Crystal record: TiV3S8 (Immm)

TiV3S8 was modelled from TiO2 (P42/mnm) by replacing O by S, then replacing 75% of the Ti by V in an ordered pattern.

We optimised the atoms and lattice with plane-wave r2SCAN in our DFT code, keeping the symmetry. We then ran the hybrid HSE06 (our DFT code) on the result. For comparison we relaxed it with PBEsol (our DFT code) and the machine-learned potential MACE-MPA-0.

Computing times, on virtual CPUs of a shared AMD EPYC server
Method | k-points | One run
r2SCAN (our DFT code) | 6×6×6 | 90 s on 1 CPU
r2SCAN (GPAW) | 6×6×6 | not given
PBEsol (our DFT code) | 6×6×6 | 42 s on 1 CPU
MS-PBEl (VASP) | 6×6×6 | not given
r2SCAN (our DFT code, second run) | 6×6×6 | 38 s on 1 CPU
HSE06 (our DFT code) | 6×6×6 | 6.2 min on 8 CPUs
MACE-MPA-0 | n/a | under 1 s on 1 CPU
PBEsol+DMFT (w2dynamics) | 6×6×6 | not given
One run is the wall time to compute the 12-atom cell from scratch, at fixed geometry with those k-points, plus any analysis of its bands, orbitals and charges, which differs between methods. DMFT's k-points and times are for primitive cells, which can have fewer atoms, and one run covers its bands and all the iterations of its loop.

The formation energy's elemental references include the S8 molecule. HSE06 tends to make a metal's bands too wide and its moments too large, so a GGA is often nearer to measurement. The density of states is a broadened average over interpolated bands, and can be 20% or more from the value at the Fermi level itself.

Method | Formation energy (eV/atom) | Volume per atom (Å³) | Density of states within 0.4 eV of E_F (states/eV per atom)
r2SCAN | −1.014 | 17.94 | 0.66
HSE06 | n/a | n/a | 0.41
PBEsol | −0.939 | 17.25 | 0.66
MACE-MPA-0 | −0.829 | 17.82 | n/a

It has no band gap in r2SCAN, and the states at the Fermi level are mainly V d. It has none in HSE06 either. Dynamical mean-field theory (PBEsol+DMFT in w2dynamics; U = 3.7 eV and J = 0.57 eV on Ti d; U = 4.9 eV and J = 0.64 eV on V d; a static U of 3 eV on S p) describes the paramagnet at 600 K. Such results depend on U and J, and some true Mott insulators stay metals. The paramagnet is a Fermi liquid. It has a mass enhancement of 1.4 and no large unscreened d moment.

At 0 K, PBEsol finds it unstable against strain.

The crystal is orthorhombic (Immm). Its primitive cell in extended XYZ format, in Å:
12
Lattice="0 0 6.5274 5.7431 -0.0058 3.2637 -0.0058 5.7431 3.2637" pbc="T T T"
S 1.701 1.701 6.571
S 1.701 1.701 3.22
S 4.037 4.037 6.571
S 4.037 4.037 9.748
S 1.163 4.574 8.159
S 1.106 4.631 4.896
S 4.574 1.163 8.159
S 4.631 1.106 4.896
V 0 0 6.416
V 0 0 3.375
V 2.869 2.869 8.159
Ti 2.869 2.869 4.896